Computed properties of SnSb2Se2Te2 (R3m)

The starting structure is that of GeSb2Te4 (R3m), with Ge replaced by Sn and half of the Te replaced by Se in one ordered arrangement.

The geometry is from rVV10 (our DFT code, 420 eV cutoff) under symmetry constraints. Single-point runs followed with the hybrid HSE06 (VASP). Values from vdW-DF-cx (VASP) follow a separate relaxation.

Computing times, on virtual CPUs of a shared Intel Xeon (Granite Rapids) server
Method | k-points | One run
rVV10 (our DFT code) | 6×6×6 | 2 min on 1 CPU
vdW-DF-cx (VASP) | 6×6×6 | not given
r2SCAN+rVV10 (VASP) | 6×6×6 | not given
HSE06 (VASP) | 4×4×4 | not given
One run is the wall time to compute the 7-atom cell from scratch, at fixed geometry with those k-points, plus any analysis of its bands, orbitals and charges, which differs between methods.

The HSE06 k-mesh misses a band edge, which was reached by a step of 0.26 eV along the rVV10 bands. Spin-orbit coupling is left out of the properties listed below, though the crystal holds Sb and Te. The geometry comes from the rVV10 functional, which tends to make lattice constants too large, by up to about 3%. A review of the runs doubts the band gap from HSE06 (VASP), as the step to a band edge, which was taken from another method's bands, may not hold here.

data_SnSb2Se2Te2
_symmetry_space_group_name_H-M 'R3m'
_symmetry_Int_Tables_number 160
_cell_length_a 4.294
_cell_length_b 4.294
_cell_length_c 41.244
_cell_angle_alpha 90
_cell_angle_beta 90
_cell_angle_gamma 120
loop_
_atom_site_label
_atom_site_fract_x
_atom_site_fract_y
_atom_site_fract_z
Se1 0 0 0.8647
Se2 0 0 0.7127
Sn1 0 0 0.5658
Sb1 0 0 0.4256
Sb2 0 0 0.0036
Te1 0 0 0.1342
Te2 0 0 0.2935

Sn has 3 Se at 2.86 Å; Sb has 3 Se at 3.04 to 3.13 and 3 Te at 3.02 to 3.06 Å.

Property | Method and value
Band gap (eV) | HSE06 gives 0.12
Formation energy (eV/atom) | rVV10 gives −0.250, vdW-DF-cx gives −0.258
Volume per atom (Å³) | rVV10 gives 31.36, vdW-DF-cx gives 29.16
Bulk modulus (GPa) | rVV10 gives 36
Shear modulus (GPa) | rVV10 gives 21
Highest TO phonon at Γ (cm⁻¹) | rVV10 gives 170

At 0 K, rVV10 finds no imaginary vibration at the zone centre.